Relaxed structures: RbCo2Se2

In RbCo2Se2, one Se atom in 10 was replaced by S or Te. All runs used one cell of 25 atoms, in which the atoms and the lattice relaxed.

S substituting for Se in RbCo2Se2 (I4/mmm), 1 in 10, spin-polarized, relaxed in PBEsol:
{"group": "I4", "cell": {"a": 8.511, "c": 13.536}, "sites": [["Co", "4b", 0, 0.5, 0.4502], ["Co", "8c", 0.0976, 0.1949, 0.9472], ["Co", "8c", 0.1006, 0.2009, 0.4495], ["Rb", "2a", 0, 0, 0.1997], ["Rb", "8c", 0.0982, 0.7043, 0.7018], ["S", "2a", 0, 0, 0.8656], ["Se", "2a", 0, 0, 0.5459], ["Se", "8c", 0.0996, 0.7008, 0.0457], ["Se", "8c", 0.1003, 0.6995, 0.3528]]}

S substituting for Se in RbCo2Se2 (I4/mmm), 1 in 10, spin-polarized, relaxed in r2SCAN (doubtful):
{"group": "I4", "cell": {"a": 8.58, "c": 14.781}, "sites": [["Co", "4b", 0, 0.5, 0.4524], ["Co", "8c", 0.0929, 0.1924, 0.9473], ["Co", "8c", 0.1051, 0.2017, 0.4492], ["Rb", "2a", 0, 0, 0.2022], ["Rb", "8c", 0.0988, 0.7035, 0.7014], ["S", "2a", 0, 0, 0.8487], ["Se", "2a", 0, 0, 0.5512], ["Se", "8c", 0.0992, 0.7019, 0.0535], ["Se", "8c", 0.1002, 0.6976, 0.3469]]}

Te substituting for Se in RbCo2Se2 (I4/mmm), 1 in 10, spin-polarized, relaxed in PBEsol:
{"group": "I4", "cell": {"a": 8.583, "c": 13.711}, "sites": [["Co", "4b", 0, 0.5, 0.4493], ["Co", "8c", 0.0994, 0.1979, 0.4502], ["Co", "8c", 0.1036, 0.2084, 0.9543], ["Rb", "2a", 0, 0, 0.1993], ["Rb", "8c", 0.103, 0.6931, 0.6968], ["Se", "2a", 0, 0, 0.5459], ["Se", "8c", 0.0986, 0.7007, 0.3552], ["Se", "8c", 0.1014, 0.6983, 0.0455], ["Te", "2a", 0, 0, 0.8483]]}

Te substituting for Se in RbCo2Se2 (I4/mmm), 1 in 10, spin-polarized, relaxed in r2SCAN (doubtful):
{"group": "I4", "cell": {"a": 8.67, "c": 14.973}, "sites": [["Co", "4b", 0, 0.5, 0.448], ["Co", "8c", 0.0966, 0.1959, 0.4516], ["Co", "8c", 0.1094, 0.2084, 0.953], ["Rb", "2a", 0, 0, 0.1978], ["Rb", "8c", 0.1037, 0.6942, 0.6966], ["Se", "2a", 0, 0, 0.5575], ["Se", "8c", 0.0957, 0.7021, 0.3479], ["Se", "8c", 0.0988, 0.6973, 0.0522], ["Te", "2a", 0, 0, 0.8432]]}
